Relaxed structures: ZnGa2Se4

The amount of Ge in strained ZnGa2Se4 was varied, by putting it in place of one Ga atom (site 2 of 2) in cells of 35 and 14 atoms. In each cell the atoms and the lattice normal to the strained plane relaxed.

Ge substituting for Ga (site 2 of 2) in ZnGa2Se4 (I-4), under +3% of biaxial strain in the (001) plane, 10% Ge, spin-polarized, relaxed in PBE (GPAW):
{"group": "I-4", "cell": {"a": 12.966, "c": 10.822}, "sites": [["Ga", "2d", 0, 0.5, 0.75], ["Ga", "8g", 0.1008, 0.2017, 0.2517], ["Ga", "8g", 0.101, 0.7006, 0.4996], ["Ge", "2a", 0, 0, 0], ["Se", "8g", 0.0464, 0.8458, 0.8632], ["Se", "8g", 0.0478, 0.3442, 0.6332], ["Se", "8g", 0.0507, 0.3551, 0.132], ["Se", "8g", 0.0544, 0.8498, 0.3674], ["Se", "8g", 0.245, 0.2485, 0.8695], ["Zn", "2b", 0, 0, 0.5], ["Zn", "8g", 0.1001, 0.6973, 0.9985]]}

Ge substituting for Ga (site 2 of 2) in ZnGa2Se4 (I-4), under +3% of biaxial strain in the (001) plane, 25% Ge, relaxed in PBE (GPAW):
14
Lattice="-2.8993 2.8993 5.4524 -2.8993 2.8993 -5.4524 -5.7985 -5.7985 0" pbc="T T T"
Se -7.266 -1.345 -3.991
Se -4.331 1.345 -3.991
Ga -5.788 -2.846 -2.727
Ga -5.809 2.846 -2.727
Se -10.085 -1.464 -1.486
Se -1.512 1.464 -1.486
Se -4.312 -1.371 -1.425
Se -7.285 1.371 -1.425
Ga -5.799 0 0.012
Zn -2.899 2.899 0.009
Se -7.207 -1.455 1.45
Se -4.391 1.455 1.45
Zn -5.799 0 5.437
Ge -2.899 2.899 5.449
